Cubic La2CuGe from first principles

La2CuGe was modelled from La2ZnGe (Fm-3m) by replacing Zn by Cu.

How was it computed?
Structure relaxed by r2SCAN in our DFT code. Relaxed separately: the hybrid HSE06 (our DFT code).

Computing times, on virtual CPUs of a shared AMD EPYC server
Method | k-points | One run
r2SCAN (our DFT code) | 8×8×8 | 20 s on 1 CPU
mBEEF (VASP) | 8×8×8 | not given
MS2 (GPAW) | 8×8×8 | not given
HSE06 (our DFT code) | 7×7×7 | 26 s on 4 CPUs
HISS+SOC (our DFT code) | 7×7×7 | 89 s on 12 CPUs
One run is the wall time to compute the 4-atom cell from scratch, at fixed geometry with those k-points, plus any analysis of its bands, orbitals and charges, which differs between methods.

The plasma energy is the unscreened one, from the bands' slopes on the Fermi surface, which was sampled on a fine grid of its own, and not on the k-mesh. It is not the plasmon's energy, which is shifted by transitions between bands. Among metals that have been measured, Drude fits to optical data mostly come within 10% of such values for simple and noble metals. They are up to about 40% lower for transition metals and their compounds, and lower still for strongly correlated ones. The product ρλ of resistivity and mean free path follows from the Fermi surface alone, which was sampled on a fine grid of its own, and not on the k-mesh. It assumes one mean free path λ for all electrons, and gives neither ρ nor λ by itself. The smaller it is, the less resistivity a thin film's or wire's surfaces add. As a guide to real films it is rough: among metals that have been measured, fits to resistivity against thickness match it for some, and are larger for most, at times tenfold. HSE06 tends to make a metal's bands too wide and its moments too large, so a GGA is often nearer to measurement.

Where are the atoms?
The crystal is cubic (Fm-3m). Its primitive cell in JSON:
{"lattice_angstrom": [[0.0, 3.7074, 3.7074], [3.7074, 0.0, 3.7074], [3.7074, 3.7074, 0.0]], "species": ["Cu", "Ge", "La", "La"], "fractional": [[0.0, 0.0, 0.0], [0.5, 0.5, 0.5], [0.25, 0.25, 0.25], [0.75, 0.75, 0.75]]}

What does the calculation predict?
Property | Method and value
Formation energy (eV/atom) | r2SCAN gives −0.501, HSE06 gives −0.540
Volume per atom (Å³) | r2SCAN gives 25.48, HSE06 gives 25.65
Drude plasma energy (mean over directions), in eV | r2SCAN gives 3.20
Resistivity times mean free path, ρλ (mean over directions), in 10⁻¹⁶ Ω m² | r2SCAN gives 19.2

It has no band gap in r2SCAN, and the states at the Fermi level are mainly La d. It has none in HSE06 or HISS+SOC either. LDA in the program GPAW disagrees on the volume per atom, giving 23.60 Å³.

What is known of its stability?
At 0 K, PBEsol in our DFT code finds an imaginary vibration in a supercell of 32 atoms, which may only come from too few k-points, though HSE06 finds no imaginary vibration at the zone centre.